Relaxed structures: Ni2PAs

Superlattices of Ni2PAs and Ni2SbAs were built with (10-10) interfaces. Each has n planes of P and then n of Sb, and n was varied. Each stands free: its atoms and lattice relaxed, so the two kinds of layer share one in-plane lattice. The two pure crystals are given unstrained, in the same structure.

Ni4SbPAs2 (Pmm2), 2 + 2 superlattice, unstable to distortion according to a learned potential, relaxed in PBEsol:
{"group": "Pmm2", "cell": {"a": 3.612, "b": 4.982, "c": 12.626}, "sites": [["As", "1b", 0, 0.5, 0.3425], ["As", "1b", 0, 0.5, 0.8245], ["As", "1d", 0.5, 0.5, 0.0755], ["As", "1d", 0.5, 0.5, 0.593], ["Ni", "2g", 0, 0.2404, 0.6652], ["Ni", "2g", 0, 0.2608, 0.1674], ["Ni", "2h", 0.5, 0.246, 0.4368], ["Ni", "2h", 0.5, 0.2513, 0.8944], ["P", "1a", 0, 0, 0.5059], ["P", "1c", 0.5, 0, 0.7419], ["Sb", "1a", 0, 0, 0.9955], ["Sb", "1c", 0.5, 0, 0.2601]]}

Ni2SbAs (P-6m2), relaxed in PBEsol:
{"group": "P-6m2", "cell": {"a": 3.762, "c": 5.023}, "sites": [["As", "1d", "1/3", "2/3", 0.5], ["Ni", "2i", "2/3", "1/3", 0.2611], ["Sb", "1a", 0, 0, 0]]}
